Relaxed structures: CoPt

In CoPt, every Co atom was replaced by Fe, Ni, Rh or Ir. Each began in the structure of CoPt, and the atoms and the lattice relaxed within its symmetry.

CoPt (R-3m), spin-polarized, relaxed in SCAN (VASP):
{"group": "R-3m", "cell": {"a": 2.654, "c": 12.763}, "sites": [["Co", "3a", 0, 0, 0], ["Pt", "3b", 0, 0, 0.5]]}

CoPt (R-3m), spin-polarized, relaxed in vdW-DF-C09 (SIESTA):
{"group": "R-3m", "cell": {"a": 2.678, "c": 12.754}, "sites": [["Co", "3a", 0, 0, 0], ["Pt", "3b", 0, 0, 0.5]]}

FePt (R-3m), spin-polarized, relaxed in PBEsol (VASP):
{"group": "R-3m", "cell": {"a": 2.69, "c": 12.949}, "sites": [["Fe", "3a", 0, 0, 0], ["Pt", "3b", 0, 0, 0.5]]}

FePt (R-3m), spin-polarized, relaxed in vdW-DF-C09 (SIESTA):
{"group": "R-3m", "cell": {"a": 2.703, "c": 12.966}, "sites": [["Fe", "3a", 0, 0, 0], ["Pt", "3b", 0, 0, 0.5]]}

NiPt (R-3m), spin-polarized, relaxed in vdW-DF-C09 (SIESTA):
{"group": "R-3m", "cell": {"a": 2.684, "c": 12.615}, "sites": [["Ni", "3a", 0, 0, 0], ["Pt", "3b", 0, 0, 0.5]]}

RhPt (R-3m), relaxed in vdW-DF-C09 (SIESTA):
{"group": "R-3m", "cell": {"a": 2.735, "c": 13.341}, "sites": [["Pt", "3b", 0, 0, 0.5], ["Rh", "3a", 0, 0, 0]]}

IrPt (R-3m), relaxed in SCAN (VASP):
{"group": "R-3m", "cell": {"a": 2.732, "c": 13.165}, "sites": [["Ir", "3a", 0, 0, 0], ["Pt", "3b", 0, 0, 0.5]]}

IrPt (R-3m), relaxed in vdW-DF-C09 (SIESTA):
{"group": "R-3m", "cell": {"a": 2.754, "c": 13.373}, "sites": [["Ir", "3a", 0, 0, 0], ["Pt", "3b", 0, 0, 0.5]]}

RhPt (R-3m), held on the lattice of CoPt, relaxed in PBEsol (VASP):
{"group": "R-3m", "cell": {"a": 2.668, "c": 12.712}, "sites": [["Pt", "3b", 0, 0, 0.5], ["Rh", "3a", 0, 0, 0]]}

RhPt (R-3m), held on the lattice of CoPt, relaxed in vdW-DF-C09 (SIESTA):
{"group": "R-3m", "cell": {"a": 2.677, "c": 12.753}, "sites": [["Pt", "3b", 0, 0, 0.5], ["Rh", "3a", 0, 0, 0]]}
